Relaxed structures: HfZr4TiN6

In HfZr4TiN6, one N atom in 18 (site 3 of 6) was replaced by C, O or S. All runs used one cell of 36 atoms, in which the atoms and the lattice relaxed.

C substituting for N (site 3 of 6) in HfZr4TiN6 (Cm), 1 in 18, relaxed in r2SCAN:
36
Lattice="2.4059 0 -7.305 -6.0737 4.7241 0.0072 6.0737 4.7241 -0.0072" pbc="T T T"
N 2.376 3.149 -7.258
N 2.384 0.008 -7.25
N 2.384 6.291 -7.25
Zr 4.427 3.149 -6.295
Zr -1.648 4.727 -6.283
Zr 4.426 6.296 -6.29
N 0.03 3.149 -6.083
N 6.105 4.714 -6.088
N 0.031 6.309 -6.081
Ti 1.608 1.569 -5.895
Ti 1.608 4.73 -5.895
Ti 1.603 7.874 -5.883
N 3.584 1.57 -4.918
N 3.583 4.729 -4.918
N 3.596 7.874 -4.911
Zr -0.405 3.149 -3.868
Zr 5.649 4.729 -3.869
Zr -0.424 6.294 -3.862
N 1.202 1.57 -3.697
N 1.202 4.728 -3.697
N 1.22 7.874 -3.72
Zr 2.819 3.149 -3.495
Zr -3.266 4.721 -3.477
Zr 2.808 6.302 -3.484
N -1.228 1.589 -2.404
C 4.844 3.149 -2.421
N -1.228 4.71 -2.404
Zr 0.802 1.579 -1.404
Zr 0.802 4.72 -1.404
Zr 0.782 7.874 -1.389
N 2.427 3.149 -1.199
N -3.631 4.726 -1.206
N 2.443 6.297 -1.213
Hf -2.009 3.149 -0.978
Hf 4.079 4.73 -0.988
Hf -1.995 6.293 -0.981

C substituting for N (site 3 of 6) in HfZr4TiN6 (Cm), 1 in 18, relaxed in PBE:
36
Lattice="2.4078 0 -7.3236 -6.0865 4.738 0.0046 6.0865 4.738 -0.0046" pbc="T T T"
N 2.387 0.008 -7.267
N 2.38 3.159 -7.276
N 2.387 6.309 -7.267
Zr 4.436 3.159 -6.31
Zr -1.653 4.741 -6.3
Zr 4.434 6.314 -6.305
N 0.027 3.159 -6.097
N 6.115 4.729 -6.1
N 0.029 6.326 -6.095
Ti 1.607 1.574 -5.907
Ti 1.607 4.743 -5.907
Ti 1.601 7.897 -5.896
N 3.591 1.574 -4.928
N 3.591 4.743 -4.928
N 3.603 7.897 -4.921
Zr -0.406 3.159 -3.88
Zr 5.662 4.742 -3.878
Zr -0.425 6.314 -3.874
N 1.204 1.575 -3.706
N 1.204 4.742 -3.706
N 1.22 7.897 -3.726
Zr 2.823 3.159 -3.503
Zr -3.276 4.735 -3.487
Zr 2.811 6.321 -3.492
N -1.231 1.593 -2.416
C 4.854 3.159 -2.429
N -1.231 4.724 -2.416
Zr 0.804 1.583 -1.408
Zr 0.804 4.734 -1.408
Zr 0.784 7.897 -1.393
N 2.429 3.159 -1.204
N -3.643 4.74 -1.212
N 2.444 6.315 -1.216
Hf -2.016 3.159 -0.982
Hf 4.085 4.743 -0.99
Hf -2.002 6.313 -0.985

O substituting for N (site 3 of 6) in HfZr4TiN6 (Cm), 1 in 18, relaxed in r2SCAN:
36
Lattice="2.417 0 -7.2988 -6.0749 4.7118 0.016 6.0749 4.7118 -0.016" pbc="T T T"
N 2.394 3.141 -7.256
N 8.461 4.704 -7.282
N 2.386 6.29 -7.266
Zr 4.435 3.141 -6.282
Zr -1.645 4.705 -6.267
Zr 4.429 6.289 -6.283
N 0.04 3.141 -6.073
N 6.114 4.721 -6.091
N 0.039 6.273 -6.075
Ti 1.61 1.581 -5.893
Ti 1.61 4.701 -5.893
Ti 1.608 7.853 -5.898
N 3.602 1.576 -4.897
N 3.602 4.707 -4.897
N 3.59 7.853 -4.904
Zr -0.413 3.141 -3.864
Zr 5.7 4.731 -3.908
Zr -0.375 6.263 -3.892
N 1.205 1.575 -3.708
N 1.205 4.707 -3.708
N 1.189 7.853 -3.688
Zr 2.775 3.141 -3.49
Zr -3.258 4.715 -3.464
Zr 2.817 6.279 -3.48
N -1.226 4.728 -2.4
N 4.849 6.266 -2.416
O -1.222 7.853 -2.395
Zr 0.802 1.567 -1.407
Zr 0.802 4.716 -1.407
Zr 0.845 7.853 -1.403
N 2.482 3.141 -1.224
N -3.621 4.709 -1.188
N 2.454 6.285 -1.204
Hf -2.003 3.141 -0.965
Hf 4.039 4.732 -0.953
Hf -2.036 6.262 -0.937

O substituting for N (site 3 of 6) in HfZr4TiN6 (Cm), 1 in 18, relaxed in PBE:
36
Lattice="2.4202 0 -7.3185 -6.0897 4.7261 0.0138 6.0897 4.7261 -0.0138" pbc="T T T"
N 2.399 3.151 -7.275
N 8.481 4.719 -7.298
N 2.391 6.309 -7.284
Zr 4.443 3.151 -6.298
Zr -1.652 4.72 -6.285
Zr 4.438 6.308 -6.298
N 0.037 3.151 -6.088
N 6.126 4.736 -6.105
N 0.036 6.291 -6.091
Ti 1.613 1.585 -5.906
Ti 1.613 4.717 -5.906
Ti 1.612 7.877 -5.911
N 3.61 1.581 -4.909
N 3.61 4.721 -4.909
N 3.598 7.877 -4.916
Zr -0.415 3.151 -3.875
Zr 5.714 4.747 -3.919
Zr -0.376 6.281 -3.905
N 1.207 1.58 -3.717
N 1.207 4.721 -3.717
N 1.19 7.877 -3.695
Zr 2.779 3.151 -3.5
Zr -3.267 4.729 -3.476
Zr 2.823 6.298 -3.489
N -1.229 4.742 -2.412
N 4.861 6.286 -2.425
O -1.224 7.877 -2.408
Zr 0.802 1.572 -1.41
Zr 0.802 4.73 -1.41
Zr 0.847 7.877 -1.405
N 2.482 3.151 -1.228
N -3.635 4.723 -1.195
N 2.455 6.304 -1.208
Hf -2.009 3.151 -0.97
Hf 4.047 4.747 -0.956
Hf -2.042 6.28 -0.942

S substituting for N (site 3 of 6) in HfZr4TiN6 (Cm), 1 in 18, relaxed in r2SCAN:
36
Lattice="2.4463 0 -7.3753 -6.1339 4.7503 0.0211 6.1339 4.7503 -0.0211" pbc="T T T"
N 2.409 3.167 -7.328
N 8.555 4.755 -7.346
N 2.421 6.329 -7.325
Zr 4.462 3.167 -6.35
Zr -1.666 4.736 -6.32
Zr 4.468 6.348 -6.341
N 6.17 4.755 -6.159
N 0.042 3.167 -6.134
N 0.037 6.329 -6.138
Ti 1.635 1.608 -5.966
Ti 1.635 4.726 -5.966
Ti 1.651 7.917 -5.949
N 3.632 1.58 -4.967
N 3.632 4.754 -4.967
N 3.648 7.917 -4.958
Zr 5.806 4.833 -4.02
Zr -0.328 6.251 -3.999
Zr -0.427 3.167 -3.903
N 1.266 7.917 -3.773
N 1.222 1.585 -3.743
N 1.221 4.749 -3.743
Zr 2.714 3.167 -3.584
Zr -3.273 4.752 -3.501
Zr 2.861 6.332 -3.522
S 4.89 3.167 -2.467
N -1.234 1.593 -2.42
N -1.234 4.741 -2.42
Zr 0.802 1.584 -1.413
Zr 0.802 4.75 -1.413
Zr 0.942 7.917 -1.367
N 2.437 3.167 -1.199
N -3.657 4.751 -1.197
N 2.477 6.333 -1.218
Hf -2.012 3.167 -0.966
Hf 4.049 4.836 -0.9
Hf -2.084 6.248 -0.879

S substituting for N (site 3 of 6) in HfZr4TiN6 (Cm), 1 in 18, relaxed in PBE:
36
Lattice="2.4483 0 -7.3941 -6.1472 4.7639 0.0184 6.1472 4.7639 -0.0184" pbc="T T T"
N 2.425 0.005 -7.342
N 2.413 3.176 -7.345
N 2.425 6.347 -7.342
Zr 4.469 3.176 -6.363
Zr 4.474 6.365 -6.356
Zr -1.673 4.751 -6.338
N 6.181 4.771 -6.172
N 0.033 6.344 -6.153
N 0.037 3.176 -6.149
Ti 1.638 1.609 -5.978
Ti 1.638 4.743 -5.978
Ti 1.655 7.94 -5.963
N 3.638 1.584 -4.979
N 3.638 4.768 -4.979
N 3.654 7.94 -4.969
Zr 5.819 4.845 -4.028
Zr -0.328 6.271 -4.01
Zr -0.429 3.176 -3.914
N 1.222 1.591 -3.752
N 1.222 4.761 -3.752
N 1.264 7.94 -3.778
Zr 2.72 3.176 -3.59
Zr -3.281 4.766 -3.513
Zr 2.866 6.349 -3.531
S 4.901 3.176 -2.476
N -1.236 1.597 -2.432
N -1.236 4.755 -2.432
Zr 0.801 1.588 -1.415
Zr 0.801 4.764 -1.415
Zr 0.941 7.94 -1.372
N 2.441 3.176 -1.204
N -3.669 4.764 -1.202
N 2.478 6.352 -1.22
Hf -2.018 3.176 -0.971
Hf 4.056 4.848 -0.904
Hf -2.091 6.267 -0.886
